Relaxed structures from a DFT study of I on Si's site in RuSi (P213)

They can include metastable forms and reference structures, such as a clean host or a free molecule. Learned potentials proposed many of the starting structures, and made any amorphous part.

A periodic cell (IRu36Si35, charge +3), relaxed in r2SCAN:
72
Lattice="0 -4.7051 -9.4102 -9.4102 0 4.7051 -4.7051 9.4102 0" pbc="T T T"
Ru -5.292 2.886 -7.62
Si -2.792 -2.762 -7.47
Si -5.112 0.414 -6.651
Si -5.117 -4.312 -6.644
Si -5.205 5.041 -6.622
Ru -7.6 -0.558 -6.49
Ru -2.909 -0.55 -6.493
Ru -7.628 4.151 -6.487
Ru -6.496 -2.925 -5.299
Ru -1.805 -2.906 -5.26
Ru -11.186 1.772 -5.258
Ru -6.488 1.824 -5.277
Si -9.076 -1.92 -5.2
Si -4.282 -1.938 -5.136
Si -8.984 2.748 -5.106
Si -4.294 2.778 -5.115
Si -11.325 4.205 -4.365
Si -11.352 -0.42 -4.301
Si -1.944 -0.404 -4.286
Si -6.573 -0.325 -4.333
Si -6.657 4.304 -4.279
Ru -8.911 -4.219 -4.22
Ru -4.131 0.583 -4.151
Ru -4.137 5.295 -4.175
Ru -8.822 0.536 -4.131
Ru -8.871 5.272 -4.123
Ru -10.009 -1.814 -2.909
Ru -5.22 -1.746 -2.92
Ru -9.967 2.894 -2.904
Ru -5.263 2.918 -2.918
Ru -5.286 7.613 -2.89
I -7.488 -2.777 -2.786
Si -12.175 1.922 -2.767
Si -7.465 1.948 -2.772
Si -2.768 1.961 -2.781
Si -7.476 6.644 -2.765
Si -5.111 5.12 -1.952
Si -9.839 0.415 -1.937
Si -5.09 0.462 -1.932
Si -9.746 5.064 -1.876
Ru -2.923 -0.55 -1.796
Ru -12.318 4.114 -1.798
Ru -7.589 4.135 -1.787
Ru -2.908 4.162 -1.801
Ru -7.608 -0.509 -1.736
Ru -11.194 1.791 -0.559
Ru -6.497 1.79 -0.557
Ru -1.824 1.791 -0.582
Ru -6.496 6.485 -0.565
Ru -11.148 6.488 -0.517
Si -8.99 2.768 -0.406
Si -4.292 2.776 -0.414
Si -8.95 7.479 -0.38
Si -4.302 7.456 -0.419
Si -9.048 -1.869 -0.335
Si -11.35 4.278 0.424
Si -6.627 4.292 0.415
Si -6.652 8.991 0.401
Si -6.628 -0.385 0.464
Ru -8.851 0.572 0.574
Ru -4.147 0.561 0.564
Ru -8.826 5.257 0.567
Ru -4.135 5.266 0.556
Ru -9.967 2.908 1.791
Ru -5.263 2.907 1.788
Ru -9.963 7.59 1.797
Si -7.471 1.951 1.926
Si -12.175 6.627 1.948
Si -7.481 6.647 1.938
Si -9.841 0.399 2.767
Si -9.813 5.111 2.768
Ru -12.314 8.825 2.894

A periodic cell (IRu36Si35, charge +1), relaxed in r2SCAN:
72
Lattice="0 -4.7051 -9.4102 -9.4102 0 4.7051 -4.7051 9.4102 0" pbc="T T T"
Ru -5.295 2.876 -7.627
Si -2.805 -2.754 -7.471
Si -5.109 0.418 -6.669
Si -5.112 -4.325 -6.646
Si -5.199 5.035 -6.632
Ru -7.591 -0.573 -6.501
Ru -2.907 -0.537 -6.484
Ru -7.624 4.137 -6.486
Ru -6.47 -2.935 -5.294
Ru -1.81 -2.916 -5.274
Ru -11.165 1.763 -5.257
Ru -6.482 1.817 -5.273
Si -9.081 -1.92 -5.199
Si -4.258 -1.955 -5.138
Si -8.964 2.735 -5.098
Si -4.288 2.782 -5.127
Si -11.326 4.196 -4.359
Si -11.351 -0.423 -4.308
Si -1.94 -0.399 -4.285
Si -6.562 -0.341 -4.347
Si -6.647 4.296 -4.285
Ru -8.93 -4.223 -4.241
Ru -4.126 0.589 -4.152
Ru -4.133 5.293 -4.174
Ru -8.81 0.515 -4.129
Ru -8.859 5.251 -4.11
Ru -10.023 -1.814 -2.913
Ru -5.204 -1.745 -2.932
Ru -9.952 2.879 -2.902
Ru -5.258 2.912 -2.919
Ru -5.29 7.618 -2.895
I -7.469 -2.793 -2.788
Si -12.17 1.921 -2.768
Si -7.456 1.929 -2.769
Si -2.77 1.965 -2.785
Si -7.479 6.644 -2.768
Si -5.106 5.121 -1.956
Si -9.838 0.407 -1.933
Si -5.093 0.453 -1.938
Si -9.744 5.046 -1.869
Ru -2.922 -0.549 -1.801
Ru -12.302 4.125 -1.816
Ru -7.582 4.114 -1.784
Ru -2.906 4.174 -1.81
Ru -7.615 -0.517 -1.733
Ru -11.19 1.794 -0.554
Ru -6.486 1.778 -0.552
Ru -1.84 1.798 -0.591
Ru -6.504 6.475 -0.577
Ru -11.121 6.488 -0.5
Si -8.981 2.755 -0.398
Si -4.272 2.762 -0.422
Si -8.927 7.464 -0.38
Si -4.313 7.456 -0.432
Si -9.053 -1.874 -0.339
Si -11.345 4.277 0.418
Si -6.616 4.278 0.413
Si -6.641 8.991 0.394
Si -6.621 -0.412 0.461
Ru -4.122 5.273 0.544
Ru -4.138 0.541 0.567
Ru -8.837 0.565 0.589
Ru -8.818 5.237 0.563
Ru -9.968 2.911 1.793
Ru -5.239 2.897 1.775
Ru -9.932 7.575 1.805
Si -7.443 1.937 1.931
Si -12.148 6.611 1.943
Si -7.476 6.632 1.94
Si -9.822 0.392 2.789
Si -9.797 5.105 2.77
Ru -12.296 8.799 2.889

A periodic cell (IRu36Si35, charge +2, atomic moments summing to 1 μB), relaxed in r2SCAN:
72
Lattice="0 -4.7051 -9.4102 -9.4102 0 4.7051 -4.7051 9.4102 0" pbc="T T T"
Ru -5.296 2.886 -7.625
Si -2.799 -2.758 -7.47
Si -5.114 0.417 -6.657
Si -5.118 -4.314 -6.645
Si -5.204 5.041 -6.624
Ru -7.602 -0.562 -6.491
Ru -2.912 -0.541 -6.488
Ru -7.631 4.147 -6.487
Ru -6.489 -2.927 -5.296
Ru -1.812 -2.907 -5.264
Ru -11.181 1.773 -5.257
Ru -6.487 1.824 -5.276
Si -9.082 -1.92 -5.197
Si -4.275 -1.942 -5.136
Si -8.979 2.747 -5.102
Si -4.295 2.782 -5.118
Si -11.328 4.204 -4.363
Si -11.355 -0.416 -4.302
Si -1.944 -0.4 -4.287
Si -6.572 -0.327 -4.338
Si -6.656 4.303 -4.281
Ru -8.916 -4.222 -4.226
Ru -4.131 0.589 -4.151
Ru -4.138 5.298 -4.172
Ru -8.82 0.534 -4.131
Ru -8.869 5.265 -4.116
Ru -10.018 -1.812 -2.911
Ru -5.216 -1.74 -2.926
Ru -9.964 2.892 -2.902
Ru -5.264 2.917 -2.918
Ru -5.29 7.619 -2.891
I -7.482 -2.778 -2.784
Si -12.176 1.925 -2.766
Si -7.463 1.942 -2.77
Si -2.773 1.966 -2.781
Si -7.479 6.645 -2.765
Si -5.112 5.122 -1.954
Si -9.841 0.415 -1.934
Si -5.095 0.462 -1.934
Si -9.746 5.059 -1.872
Ru -2.926 -0.548 -1.798
Ru -12.317 4.12 -1.802
Ru -7.588 4.128 -1.787
Ru -2.91 4.171 -1.801
Ru -7.616 -0.506 -1.733
Ru -11.194 1.794 -0.556
Ru -6.494 1.792 -0.554
Ru -1.834 1.794 -0.587
Ru -6.502 6.483 -0.569
Ru -11.138 6.486 -0.508
Si -8.989 2.767 -0.401
Si -4.285 2.774 -0.416
Si -8.944 7.473 -0.38
Si -4.307 7.457 -0.424
Si -9.053 -1.868 -0.335
Si -11.351 4.279 0.423
Si -6.625 4.288 0.414
Si -6.652 8.993 0.398
Si -6.629 -0.391 0.464
Ru -8.849 0.574 0.582
Ru -4.148 0.556 0.565
Ru -8.823 5.25 0.567
Ru -4.133 5.272 0.552
Ru -9.972 2.912 1.792
Ru -5.257 2.906 1.786
Ru -9.954 7.587 1.799
Si -7.464 1.949 1.929
Si -12.167 6.625 1.947
Si -7.481 6.644 1.938
Si -9.836 0.4 2.777
Si -9.81 5.112 2.77
Ru -12.31 8.819 2.89

A periodic cell (IRu80Si79, charge +1), relaxed in r2SCAN:
160
Lattice="4.7051 9.4102 9.4102 9.4102 -4.7051 9.4102 4.7051 9.4102 -9.4102" pbc="T T T"
Ru 6.481 8.807 -6.516
Si 5.107 7.466 -5.12
Si 7.456 8.984 -4.283
Ru 5.247 9.998 -4.156
Si 7.471 13.721 -4.236
Ru 5.269 5.268 -4.146
Ru 4.14 7.624 -2.929
Ru 8.851 7.622 -2.929
Ru 8.864 12.311 -2.905
Si 6.646 6.648 -2.774
Si 6.648 11.335 -2.764
Si 4.294 5.131 -1.953
Si 8.993 5.117 -1.941
Si 9.005 9.814 -1.932
Si 8.999 14.52 -1.939
Ru 6.489 4.149 -1.788
Ru 11.207 8.848 -1.789
Ru 6.495 8.857 -1.808
Ru 2.911 1.767 -0.603
Ru 7.631 6.507 -0.576
Ru 12.291 6.492 -0.595
Ru 7.624 11.194 -0.564
Si 5.136 2.746 -0.441
Si 5.125 7.499 -0.419
Si 9.828 7.47 -0.42
Si 9.827 12.172 -0.415
Si 7.479 4.307 0.403
Si 12.163 4.276 0.396
Si 2.845 4.391 0.366
Si 7.474 8.993 0.403
Si 12.171 9.004 0.405
Si 7.465 13.69 0.413
Ru 0.482 0.485 0.491
Ru 5.283 5.31 0.555
Ru 9.969 5.262 0.563
Ru 5.272 9.966 0.56
Ru 9.977 9.975 0.562
Ru 9.975 14.67 0.557
Ru 8.842 2.916 1.78
Ru 4.219 2.977 1.751
Ru 4.136 7.625 1.796
Ru 8.849 7.62 1.785
Ru 13.508 7.611 1.778
Ru 8.845 12.323 1.789
Ru 8.816 16.99 1.784
I 1.944 1.929 1.932
Si 6.651 1.942 1.925
Si 11.318 6.649 1.937
Si 6.654 6.66 1.932
Si 6.645 11.344 1.935
Si 11.346 11.35 1.938
Si 11.352 16.025 1.936
Si 4.383 0.358 2.845
Si 13.606 5.032 2.784
Si 8.992 5.117 2.763
Si 4.314 5.17 2.764
Si 8.993 9.824 2.762
Si 13.676 9.834 2.757
Si 8.993 14.524 2.763
Ru 11.191 4.138 2.914
Ru 6.497 4.158 2.904
Ru 6.493 8.848 2.917
Ru 11.193 8.856 2.92
Ru 11.197 13.552 2.913
Ru 7.628 1.796 4.132
Ru 12.32 1.786 4.143
Ru 7.621 6.492 4.139
Ru 12.31 6.511 4.137
Ru 7.618 11.197 4.139
Ru 12.319 11.199 4.144
Ru 12.325 15.899 4.141
Ru 2.99 1.778 4.21
Si 5.18 2.773 4.32
Si 9.825 2.761 4.288
Si 5.116 7.471 4.288
Si 9.82 7.47 4.287
Si 9.822 12.172 4.284
Si 14.514 12.18 4.299
Si 14.47 7.546 4.382
Si 7.493 -0.41 5.122
Si 7.478 4.293 5.113
Si 12.176 4.303 5.121
Si 7.469 8.992 5.114
Si 12.161 9.001 5.132
Si 7.47 13.7 5.116
Si 12.17 13.699 5.12
Ru 5.302 0.559 5.282
Ru 9.969 0.558 5.267
Ru 5.266 5.261 5.264
Ru 9.973 5.265 5.264
Ru 5.267 9.968 5.27
Ru 9.969 9.972 5.269
Ru 14.663 9.983 5.302
Ru 14.672 14.671 5.27
Ru 8.848 -1.797 6.488
Ru 8.85 2.915 6.488
Ru 4.135 7.609 6.484
Ru 8.845 7.612 6.489
Ru 13.53 7.63 6.53
Ru 8.852 12.325 6.487
Ru 13.535 12.325 6.498
Si 6.635 -2.762 6.623
Si 6.662 1.937 6.649
Si 11.35 1.949 6.625
Si 6.651 6.62 6.632
Si 6.65 11.347 6.619
Si 11.341 11.35 6.645
Si 11.331 6.641 6.654
Si 16.047 11.348 6.651
Si 9.011 0.414 7.472
Si 8.997 5.113 7.466
Si 13.697 5.122 7.462
Si 8.999 9.807 7.461
Si 13.693 9.828 7.494
Ru 11.22 -0.564 7.614
Ru 6.499 4.141 7.62
Ru 11.195 4.148 7.614
Ru 6.493 8.811 7.594
Ru 11.184 8.841 7.63
Ru 15.904 8.834 7.624
Ru 15.893 13.539 7.619
Ru 7.632 1.787 8.844
Ru 12.335 1.833 8.83
Ru 7.625 6.481 8.847
Ru 17.024 11.181 8.84
Si 9.735 -1.915 8.905
Ru 12.319 6.486 8.855
Ru 12.307 11.199 8.855
Si 9.831 2.763 8.996
Si 5.099 7.451 8.978
Si 9.831 7.458 9.008
Si 14.525 7.462 8.997
Si 14.515 12.169 8.989
Si 7.491 8.897 9.746
Si 7.474 4.277 9.822
Si 12.176 4.288 9.82
Si 12.167 8.989 9.83
Ru 9.996 0.546 9.967
Ru 9.972 5.254 9.977
Ru 9.956 9.951 10.008
Ru 14.67 9.966 9.97
Ru 8.847 2.902 11.2
Ru 8.853 7.602 11.216
Ru 13.557 7.61 11.195
Si 11.34 1.946 11.349
Si 11.359 6.622 11.347
Si 16.034 11.334 11.352
Si 8.993 5.106 12.177
Si 13.704 5.115 12.175
Si 13.704 9.817 12.174
Ru 11.192 4.134 12.332
Ru 11.236 8.826 12.337
Ru 15.902 8.843 12.325
Ru 11.171 -0.502 12.387
Ru 12.312 1.786 13.563
Ru 12.33 6.481 13.551
Si 9.833 7.456 13.7
Si 14.529 7.464 13.693
Si 12.168 4.284 14.53
Si 13.687 5.095 16.874

A periodic cell (IRu80Si79, charge +3), relaxed in r2SCAN:
160
Lattice="4.7051 9.4102 9.4102 9.4102 -4.7051 9.4102 4.7051 9.4102 -9.4102" pbc="T T T"
Ru 6.482 8.809 -6.501
Si 5.107 7.46 -5.118
Si 7.468 8.976 -4.282
Ru 5.276 10.006 -4.163
Si 7.476 13.736 -4.229
Ru 5.267 5.271 -4.146
Ru 4.143 7.642 -2.93
Ru 8.852 7.62 -2.919
Ru 8.856 12.31 -2.912
Si 6.644 6.647 -2.771
Si 6.641 11.344 -2.744
Si 4.296 5.132 -1.954
Si 8.99 5.118 -1.942
Si 9.003 9.815 -1.929
Si 8.997 14.52 -1.935
Ru 6.491 4.149 -1.791
Ru 11.205 8.843 -1.791
Ru 6.496 8.856 -1.804
Ru 2.908 1.777 -0.601
Ru 7.621 6.503 -0.572
Ru 12.295 6.488 -0.591
Ru 7.625 11.193 -0.559
Si 5.128 2.763 -0.437
Si 5.126 7.494 -0.418
Si 9.821 7.471 -0.417
Si 9.825 12.171 -0.411
Si 7.479 4.3 0.403
Si 12.153 4.27 0.398
Si 2.841 4.388 0.363
Si 7.471 8.995 0.409
Si 12.166 9.002 0.407
Si 7.463 13.693 0.417
Ru 0.486 0.487 0.488
Ru 5.279 5.291 0.552
Ru 9.965 5.264 0.561
Ru 5.269 9.971 0.559
Ru 9.976 9.973 0.562
Ru 9.972 14.668 0.557
Ru 8.846 2.916 1.783
Ru 4.191 2.975 1.784
Ru 4.138 7.624 1.791
Ru 8.847 7.622 1.786
Ru 13.515 7.615 1.778
Ru 8.845 12.321 1.789
Ru 8.818 16.997 1.786
I 1.92 1.921 1.919
Si 6.663 1.936 1.935
Si 11.32 6.647 1.937
Si 6.651 6.657 1.933
Si 6.644 11.344 1.938
Si 11.345 11.349 1.94
Si 11.347 16.024 1.939
Si 4.38 0.358 2.841
Si 13.607 5.031 2.785
Si 8.989 5.119 2.762
Si 4.327 5.18 2.773
Si 8.993 9.824 2.763
Si 13.677 9.835 2.764
Si 8.991 14.519 2.764
Ru 11.19 4.141 2.912
Ru 6.497 4.151 2.902
Ru 6.493 8.846 2.914
Ru 11.194 8.851 2.919
Ru 11.197 13.548 2.914
Ru 7.626 1.791 4.139
Ru 12.32 1.785 4.141
Ru 7.618 6.491 4.138
Ru 12.319 6.505 4.139
Ru 7.619 11.196 4.141
Ru 12.319 11.199 4.147
Ru 12.326 15.9 4.144
Ru 2.974 1.787 4.189
Si 5.18 2.775 4.328
Si 9.824 2.763 4.29
Si 5.117 7.473 4.291
Si 9.816 7.472 4.289
Si 9.82 12.174 4.288
Si 14.515 12.184 4.298
Si 14.472 7.547 4.384
Si 7.487 -0.415 5.122
Si 7.479 4.292 5.116
Si 12.166 4.299 5.12
Si 7.469 8.992 5.112
Si 12.159 9.003 5.132
Si 7.471 13.699 5.113
Si 12.171 13.699 5.118
Ru 5.288 0.555 5.277
Ru 9.973 0.561 5.267
Ru 5.266 5.261 5.264
Ru 9.97 5.268 5.263
Ru 5.262 9.968 5.263
Ru 9.967 9.973 5.271
Ru 14.663 9.983 5.287
Ru 14.672 14.672 5.266
Ru 8.852 -1.796 6.488
Ru 8.851 2.914 6.492
Ru 4.132 7.609 6.485
Ru 8.845 7.614 6.492
Ru 13.525 7.628 6.531
Ru 8.85 12.329 6.491
Ru 13.538 12.324 6.499
Si 6.637 -2.766 6.625
Si 11.349 1.954 6.624
Si 6.648 6.621 6.633
Si 6.646 11.347 6.615
Si 11.341 11.351 6.646
Si 6.66 1.931 6.652
Si 11.327 6.643 6.658
Si 16.044 11.349 6.654
Si 9.005 0.416 7.465
Si 8.995 5.113 7.467
Si 13.702 5.13 7.466
Si 8.995 9.811 7.461
Si 13.693 9.828 7.492
Ru 11.211 -0.565 7.618
Ru 6.494 4.131 7.62
Ru 11.195 4.15 7.616
Ru 6.489 8.814 7.589
Ru 11.182 8.848 7.642
Ru 15.901 8.838 7.624
Ru 15.891 13.543 7.617
Ru 12.334 1.828 8.824
Ru 7.618 6.481 8.847
Ru 17.022 11.183 8.843
Si 9.736 -1.92 8.902
Ru 7.636 1.782 8.851
Ru 12.318 6.493 8.855
Ru 12.308 11.199 8.855
Si 9.832 2.764 8.998
Si 5.1 7.447 8.978
Si 9.824 7.458 9.004
Si 14.525 7.468 9.004
Si 14.517 12.169 8.991
Si 7.488 8.9 9.737
Si 7.471 4.278 9.824
Si 12.175 4.296 9.822
Si 12.167 8.995 9.836
Ru 10.001 0.547 9.982
Ru 9.969 5.262 9.975
Ru 9.95 9.983 10.003
Ru 14.668 9.969 9.971
Ru 8.849 2.904 11.2
Ru 8.842 7.614 11.209
Ru 13.555 7.612 11.2
Si 11.345 1.959 11.347
Si 11.358 6.624 11.349
Si 16.034 11.337 11.351
Si 8.99 5.109 12.177
Si 13.703 5.116 12.173
Si 13.706 9.817 12.177
Ru 11.191 4.14 12.328
Ru 11.232 8.827 12.333
Ru 15.903 8.843 12.325
Ru 11.194 -0.516 12.383
Ru 12.312 1.788 13.56
Ru 12.329 6.481 13.552
Si 9.832 7.456 13.705
Si 14.529 7.464 13.692
Si 12.168 4.285 14.528
Si 13.682 5.097 16.861

A periodic cell (IRu80Si79, charge +2, atomic moments summing to 1 μB), relaxed in r2SCAN:
160
Lattice="4.7051 9.4102 9.4102 9.4102 -4.7051 9.4102 4.7051 9.4102 -9.4102" pbc="T T T"
Ru 6.483 8.807 -6.503
Si 5.106 7.463 -5.117
Si 7.458 8.975 -4.277
Ru 5.256 10.002 -4.159
Si 7.47 13.725 -4.235
Ru 5.267 5.27 -4.146
Ru 4.139 7.632 -2.928
Ru 8.851 7.621 -2.92
Ru 8.858 12.312 -2.911
Si 6.643 6.647 -2.77
Si 6.644 11.339 -2.754
Si 4.294 5.132 -1.952
Si 8.991 5.12 -1.941
Si 9.006 9.815 -1.931
Si 8.996 14.521 -1.938
Ru 6.489 4.149 -1.789
Ru 11.206 8.842 -1.787
Ru 6.495 8.856 -1.806
Ru 2.907 1.775 -0.603
Ru 7.624 6.505 -0.573
Ru 12.296 6.488 -0.59
Ru 7.624 11.192 -0.562
Si 5.132 2.753 -0.44
Si 5.123 7.498 -0.418
Si 9.823 7.471 -0.416
Si 9.825 12.172 -0.413
Si 7.477 4.303 0.404
Si 12.158 4.273 0.398
Si 2.84 4.389 0.367
Si 7.471 8.994 0.406
Si 12.169 9.005 0.408
Si 7.463 13.693 0.415
Ru 0.493 0.494 0.495
Ru 5.281 5.304 0.551
Ru 9.967 5.264 0.561
Ru 5.269 9.97 0.558
Ru 9.974 9.974 0.563
Ru 9.972 14.671 0.556
Ru 8.843 2.917 1.781
Ru 4.212 2.98 1.761
Ru 4.134 7.625 1.793
Ru 8.847 7.623 1.787
Ru 13.512 7.614 1.78
Ru 8.844 12.322 1.788
Ru 8.817 16.999 1.787
I 1.938 1.936 1.937
Si 6.654 1.939 1.93
Si 11.32 6.648 1.938
Si 6.651 6.659 1.934
Si 6.644 11.344 1.937
Si 11.344 11.35 1.939
Si 11.347 16.026 1.94
Si 4.382 0.361 2.842
Si 13.609 5.035 2.788
Si 8.988 5.118 2.763
Si 4.317 5.174 2.767
Si 8.992 9.824 2.764
Si 13.674 9.839 2.756
Si 8.991 14.521 2.763
Ru 11.189 4.142 2.913
Ru 6.496 4.153 2.903
Ru 6.492 8.847 2.915
Ru 11.193 8.853 2.919
Ru 11.195 13.55 2.912
Ru 7.626 1.792 4.134
Ru 12.319 1.785 4.14
Ru 7.617 6.492 4.139
Ru 12.312 6.509 4.14
Ru 7.618 11.197 4.141
Ru 12.319 11.2 4.146
Ru 12.325 15.898 4.146
Ru 2.978 1.766 4.211
Si 5.175 2.769 4.319
Si 9.822 2.763 4.289
Si 5.116 7.472 4.291
Si 9.817 7.471 4.289
Si 9.82 12.175 4.287
Si 14.515 12.182 4.301
Si 14.473 7.548 4.384
Si 7.491 -0.414 5.122
Si 7.476 4.292 5.115
Si 12.169 4.302 5.122
Si 7.469 8.993 5.113
Si 12.16 9.004 5.132
Si 7.47 13.7 5.114
Si 12.17 13.699 5.119
Ru 5.3 0.554 5.28
Ru 9.971 0.562 5.265
Ru 5.264 5.262 5.263
Ru 9.968 5.267 5.263
Ru 5.263 9.968 5.265
Ru 9.967 9.975 5.27
Ru 14.661 9.985 5.298
Ru 14.673 14.673 5.267
Ru 8.853 -1.795 6.488
Ru 8.849 2.915 6.489
Ru 4.133 7.61 6.487
Ru 8.844 7.615 6.491
Ru 13.527 7.628 6.53
Ru 8.85 12.329 6.489
Ru 13.536 12.327 6.501
Si 6.638 -2.765 6.626
Si 11.346 1.952 6.626
Si 6.647 6.622 6.634
Si 6.646 11.348 6.618
Si 11.341 11.35 6.646
Si 6.658 1.935 6.651
Si 11.328 6.642 6.655
Si 16.045 11.35 6.654
Si 9.005 0.418 7.468
Si 8.993 5.114 7.466
Si 13.696 5.125 7.465
Si 8.997 9.81 7.463
Si 13.693 9.827 7.494
Ru 11.213 -0.562 7.614
Ru 6.493 4.137 7.619
Ru 11.194 4.15 7.615
Ru 6.49 8.814 7.592
Ru 11.184 8.844 7.633
Ru 15.902 8.836 7.624
Ru 15.892 13.544 7.617
Ru 7.627 1.786 8.847
Ru 12.332 1.828 8.828
Ru 7.62 6.482 8.848
Ru 17.022 11.184 8.843
Si 9.739 -1.915 8.907
Ru 12.317 6.49 8.855
Ru 12.307 11.198 8.855
Si 9.826 2.765 8.995
Si 5.099 7.452 8.981
Si 9.826 7.461 9.007
Si 14.524 7.466 9.001
Si 14.516 12.17 8.991
Si 7.491 8.903 9.742
Si 7.47 4.279 9.823
Si 12.173 4.293 9.821
Si 12.167 8.99 9.832
Ru 9.996 0.551 9.964
Ru 9.969 5.26 9.975
Ru 9.956 9.962 10.001
Ru 14.668 9.969 9.97
Ru 8.847 2.905 11.2
Ru 8.845 7.608 11.214
Ru 13.556 7.61 11.198
Si 11.339 1.951 11.349
Si 11.357 6.623 11.349
Si 16.034 11.338 11.351
Si 8.99 5.109 12.177
Si 13.702 5.115 12.173
Si 13.704 9.816 12.175
Ru 11.189 4.137 12.329
Ru 11.233 8.825 12.334
Ru 15.902 8.843 12.324
Ru 11.172 -0.496 12.387
Ru 12.312 1.788 13.563
Ru 12.33 6.48 13.553
Si 9.831 7.457 13.704
Si 14.529 7.464 13.693
Si 12.168 4.283 14.528
Si 13.685 5.097 16.867

A periodic cell (IRu36Si35, charge +3), relaxed in HSE06:
72
Lattice="0 -4.7051 -9.4102 -9.4102 0 4.7051 -4.7051 9.4102 0" pbc="T T T"
Ru -5.301 2.909 -7.635
Si -2.788 -2.757 -7.468
Si -5.108 -4.313 -6.65
Si -5.11 0.415 -6.658
Si -5.21 5.035 -6.617
Ru -7.613 -0.572 -6.481
Ru -2.921 -0.562 -6.485
Ru -7.639 4.141 -6.471
Ru -6.486 -2.945 -5.309
Ru -1.791 -2.915 -5.273
Ru -11.169 1.764 -5.271
Ru -6.48 1.811 -5.287
Si -9.081 -1.915 -5.205
Si -4.285 -1.944 -5.137
Si -8.982 2.746 -5.103
Si -4.3 2.769 -5.107
Si -11.322 4.199 -4.374
Si -11.362 -0.41 -4.308
Si -1.949 -0.4 -4.294
Si -6.577 -0.319 -4.344
Si -6.659 4.307 -4.279
Ru -8.898 -4.201 -4.2
Ru -4.124 5.299 -4.152
Ru -8.811 0.554 -4.115
Ru -4.126 0.588 -4.138
Ru -8.852 5.287 -4.108
Ru -10.015 -1.794 -2.934
Ru -5.24 -1.735 -2.931
Ru -9.977 2.912 -2.916
Ru -5.274 2.93 -2.926
Ru -5.293 7.631 -2.903
I -7.488 -2.776 -2.786
Si -12.172 1.926 -2.764
Si -7.46 1.952 -2.764
Si -2.765 1.961 -2.778
Si -7.467 6.648 -2.759
Si -9.84 0.416 -1.939
Si -5.085 0.461 -1.93
Si -9.733 5.059 -1.876
Si -5.11 5.117 -1.947
Ru -2.932 -0.562 -1.791
Ru -12.342 4.104 -1.789
Ru -7.599 4.121 -1.773
Ru -2.921 4.142 -1.789
Ru -7.626 -0.534 -1.726
Ru -11.187 1.784 -0.568
Ru -6.491 1.776 -0.564
Ru -1.803 1.781 -0.592
Ru -6.491 6.479 -0.575
Ru -11.138 6.479 -0.538
Si -8.992 2.76 -0.401
Si -4.297 2.77 -0.408
Si -8.95 7.475 -0.379
Si -4.31 7.452 -0.418
Si -9.051 -1.878 -0.323
Si -11.355 4.277 0.417
Si -6.631 4.295 0.412
Si -6.657 8.994 0.393
Si -6.631 -0.383 0.462
Ru -8.841 0.577 0.586
Ru -4.133 0.569 0.575
Ru -8.82 5.268 0.577
Ru -4.127 5.279 0.568
Ru -9.977 2.923 1.78
Ru -5.271 2.92 1.78
Ru -9.971 7.605 1.782
Si -7.466 1.954 1.928
Si -7.476 6.653 1.941
Si -12.168 6.627 1.955
Si -9.834 0.398 2.763
Si -9.807 5.112 2.762
Ru -12.326 8.811 2.907

A periodic cell (IRu36Si35, charge +2, net moment 1 μB), relaxed in HSE06:
72
Lattice="0 -4.7051 -9.4102 -9.4102 0 4.7051 -4.7051 9.4102 0" pbc="T T T"
Ru -5.297 2.912 -7.637
Si -2.787 -2.757 -7.469
Si -5.108 0.414 -6.655
Si -5.109 -4.317 -6.65
Si -5.206 5.041 -6.617
Ru -7.605 -0.571 -6.48
Ru -2.919 -0.561 -6.486
Ru -7.636 4.139 -6.483
Ru -6.483 -2.946 -5.311
Ru -1.795 -2.911 -5.272
Ru -11.176 1.767 -5.276
Ru -6.476 1.814 -5.29
Si -9.078 -1.911 -5.201
Si -4.275 -1.957 -5.14
Si -8.983 2.749 -5.108
Si -4.3 2.777 -5.108
Si -11.32 4.202 -4.369
Si -11.359 -0.407 -4.31
Si -1.947 -0.396 -4.294
Si -6.573 -0.312 -4.336
Si -6.656 4.302 -4.285
Ru -8.888 -4.187 -4.19
Ru -8.813 0.559 -4.139
Ru -4.12 0.601 -4.142
Ru -8.844 5.258 -4.109
Ru -4.148 5.299 -4.146
Ru -5.211 -1.733 -2.963
Ru -10.018 -1.79 -2.935
Ru -9.974 2.906 -2.915
Ru -5.279 2.923 -2.928
Ru -5.3 7.633 -2.899
I -7.472 -2.757 -2.771
Si -12.171 1.929 -2.765
Si -7.464 1.942 -2.763
Si -2.767 1.962 -2.775
Si -7.476 6.647 -2.764
Si -9.847 0.424 -1.949
Si -5.096 0.452 -1.94
Si -9.728 5.06 -1.873
Si -5.117 5.112 -1.948
Ru -2.932 -0.562 -1.789
Ru -12.339 4.104 -1.789
Ru -7.597 4.113 -1.771
Ru -2.927 4.144 -1.788
Ru -7.668 -0.505 -1.728
Ru -11.185 1.786 -0.57
Ru -6.49 1.774 -0.559
Ru -1.804 1.783 -0.589
Ru -6.49 6.476 -0.578
Ru -11.139 6.441 -0.514
Si -8.993 2.762 -0.393
Si -4.295 2.763 -0.411
Si -8.958 7.463 -0.391
Si -4.313 7.457 -0.419
Si -9.049 -1.873 -0.316
Si -11.364 4.273 0.425
Si -6.625 4.289 0.412
Si -6.655 8.995 0.392
Si -6.647 -0.395 0.452
Ru -8.847 0.584 0.608
Ru -4.134 0.567 0.573
Ru -8.803 5.263 0.581
Ru -4.127 5.28 0.57
Ru -9.98 2.93 1.787
Ru -5.265 2.918 1.781
Ru -9.973 7.605 1.777
Si -7.461 1.953 1.931
Si -12.17 6.623 1.949
Si -7.473 6.652 1.939
Si -9.833 0.399 2.775
Si -9.801 5.116 2.763
Ru -12.328 8.81 2.913
